Relaxed structures: Pt7Cu

In Pt7Cu, one Pt atom in 28 (next to 2 Cu and 10 Pt) was replaced by Sn or Sb. All runs used one cell of 32 atoms, in which the atoms and the lattice relaxed.

Pt7Cu (Fm-3m), relaxed in HSEsol:
{"group": "Fm-3m", "cell": {"a": 7.723}, "sites": [["Cu", "4b", 0, 0, 0.5], ["Pt", "4a", 0, 0, 0], ["Pt", "24d", 0, 0.25, 0.25]]}

Sn substituting for Pt (next to 2 Cu and 10 Pt) in Pt7Cu (Fm-3m), 1 in 28, relaxed in r2SCAN:
{"group": "Cmmm", "cell": {"a": 11.059, "b": 11.091, "c": 7.823}, "sites": [["Cu", "4g", 0.2435, 0.5, 0], ["Cu", "4j", 0, 0.2487, 0.5], ["Pt", "2b", 0, 0.5, 0], ["Pt", "2c", 0, 0.5, 0.5], ["Pt", "2d", 0, 0, 0.5], ["Pt", "4e", 0.25, 0.25, 0], ["Pt", "4f", 0.25, 0.25, 0.5], ["Pt", "4h", 0.2498, 0.5, 0.5], ["Pt", "4i", 0, 0.2521, 0], ["Pt", "16r", 0.1248, 0.3743, 0.2514], ["Pt", "16r", 0.1257, 0.1243, 0.2488], ["Sn", "2a", 0, 0, 0]]}

Sn substituting for Pt (next to 2 Cu and 10 Pt) in Pt7Cu (Fm-3m), 1 in 28, relaxed in PBEsol:
{"group": "Cmmm", "cell": {"a": 10.993, "b": 11.03, "c": 7.788}, "sites": [["Cu", "4g", 0.2442, 0.5, 0], ["Cu", "4j", 0, 0.2491, 0.5], ["Pt", "2b", 0, 0.5, 0], ["Pt", "2c", 0, 0.5, 0.5], ["Pt", "2d", 0, 0, 0.5], ["Pt", "4e", 0.25, 0.25, 0], ["Pt", "4f", 0.25, 0.25, 0.5], ["Pt", "4h", 0.2497, 0.5, 0.5], ["Pt", "4i", 0, 0.2522, 0], ["Pt", "16r", 0.1248, 0.3745, 0.2512], ["Pt", "16r", 0.1257, 0.1247, 0.2495], ["Sn", "2a", 0, 0, 0]]}

Sn substituting for Pt (next to 2 Cu and 10 Pt) in Pt7Cu (Fm-3m), 1 in 28, relaxed in HSE06:
{"group": "Cmmm", "cell": {"a": 11.026, "b": 11.058, "c": 7.814}, "sites": [["Cu", "4g", 0.2433, 0.5, 0], ["Cu", "4j", 0, 0.2485, 0.5], ["Pt", "2b", 0, 0.5, 0], ["Pt", "2c", 0, 0.5, 0.5], ["Pt", "2d", 0, 0, 0.5], ["Pt", "4e", 0.25, 0.25, 0], ["Pt", "4f", 0.25, 0.25, 0.5], ["Pt", "4h", 0.2495, 0.5, 0.5], ["Pt", "4i", 0, 0.2519, 0], ["Pt", "16r", 0.1249, 0.3738, 0.2518], ["Pt", "16r", 0.1257, 0.1235, 0.2485], ["Sn", "2a", 0, 0, 0]]}

Sn substituting for Pt (next to 2 Cu and 10 Pt) in Pt7Cu (Fm-3m), 1 in 28, relaxed in HSEsol:
{"group": "Cmmm", "cell": {"a": 10.934, "b": 10.975, "c": 7.749}, "sites": [["Cu", "4g", 0.2437, 0.5, 0], ["Cu", "4j", 0, 0.2488, 0.5], ["Pt", "2b", 0, 0.5, 0], ["Pt", "2c", 0, 0.5, 0.5], ["Pt", "2d", 0, 0, 0.5], ["Pt", "4e", 0.25, 0.25, 0], ["Pt", "4f", 0.25, 0.25, 0.5], ["Pt", "4h", 0.2494, 0.5, 0.5], ["Pt", "4i", 0, 0.2517, 0], ["Pt", "16r", 0.1249, 0.374, 0.2516], ["Pt", "16r", 0.1257, 0.1238, 0.2488], ["Sn", "2a", 0, 0, 0]]}

Sb substituting for Pt (next to 2 Cu and 10 Pt) in Pt7Cu (Fm-3m), 1 in 28, relaxed in r2SCAN:
{"group": "Cmmm", "cell": {"a": 11.076, "b": 11.115, "c": 7.804}, "sites": [["Cu", "4g", 0.2421, 0.5, 0], ["Cu", "4j", 0, 0.2484, 0.5], ["Pt", "2b", 0, 0.5, 0], ["Pt", "2c", 0, 0.5, 0.5], ["Pt", "2d", 0, 0, 0.5], ["Pt", "4e", 0.25, 0.25, 0], ["Pt", "4f", 0.25, 0.25, 0.5], ["Pt", "4h", 0.2498, 0.5, 0.5], ["Pt", "4i", 0, 0.2534, 0], ["Pt", "16r", 0.1248, 0.3745, 0.2518], ["Pt", "16r", 0.1257, 0.1244, 0.2481], ["Sb", "2a", 0, 0, 0]]}

Sb substituting for Pt (next to 2 Cu and 10 Pt) in Pt7Cu (Fm-3m), 1 in 28, relaxed in PBEsol:
{"group": "Cmmm", "cell": {"a": 11.01, "b": 11.057, "c": 7.762}, "sites": [["Cu", "4g", 0.2429, 0.5, 0], ["Cu", "4j", 0, 0.2488, 0.5], ["Pt", "2b", 0, 0.5, 0], ["Pt", "2c", 0, 0.5, 0.5], ["Pt", "2d", 0, 0, 0.5], ["Pt", "4e", 0.25, 0.25, 0], ["Pt", "4f", 0.25, 0.25, 0.5], ["Pt", "4h", 0.2497, 0.5, 0.5], ["Pt", "4i", 0, 0.2533, 0], ["Pt", "16r", 0.1247, 0.3747, 0.2515], ["Pt", "16r", 0.1258, 0.1247, 0.2488], ["Sb", "2a", 0, 0, 0]]}

Sb substituting for Pt (next to 2 Cu and 10 Pt) in Pt7Cu (Fm-3m), 1 in 28, relaxed in HSE06:
{"group": "Cmmm", "cell": {"a": 11.042, "b": 11.087, "c": 7.787}, "sites": [["Cu", "4g", 0.242, 0.5, 0], ["Cu", "4j", 0, 0.2481, 0.5], ["Pt", "2b", 0, 0.5, 0], ["Pt", "2c", 0, 0.5, 0.5], ["Pt", "2d", 0, 0, 0.5], ["Pt", "4e", 0.25, 0.25, 0], ["Pt", "4f", 0.25, 0.25, 0.5], ["Pt", "4h", 0.2497, 0.5, 0.5], ["Pt", "4i", 0, 0.253, 0], ["Pt", "16r", 0.1248, 0.374, 0.2521], ["Pt", "16r", 0.1257, 0.1237, 0.2473], ["Sb", "2a", 0, 0, 0]]}

Sb substituting for Pt (next to 2 Cu and 10 Pt) in Pt7Cu (Fm-3m), 1 in 28, relaxed in HSEsol:
{"group": "Cmmm", "cell": {"a": 10.948, "b": 11.003, "c": 7.724}, "sites": [["Cu", "4g", 0.2425, 0.5, 0], ["Cu", "4j", 0, 0.2485, 0.5], ["Pt", "2b", 0, 0.5, 0], ["Pt", "2c", 0, 0.5, 0.5], ["Pt", "2d", 0, 0, 0.5], ["Pt", "4e", 0.25, 0.25, 0], ["Pt", "4f", 0.25, 0.25, 0.5], ["Pt", "4h", 0.2495, 0.5, 0.5], ["Pt", "4i", 0, 0.2527, 0], ["Pt", "16r", 0.1248, 0.3742, 0.2518], ["Pt", "16r", 0.1257, 0.1239, 0.2478], ["Sb", "2a", 0, 0, 0]]}
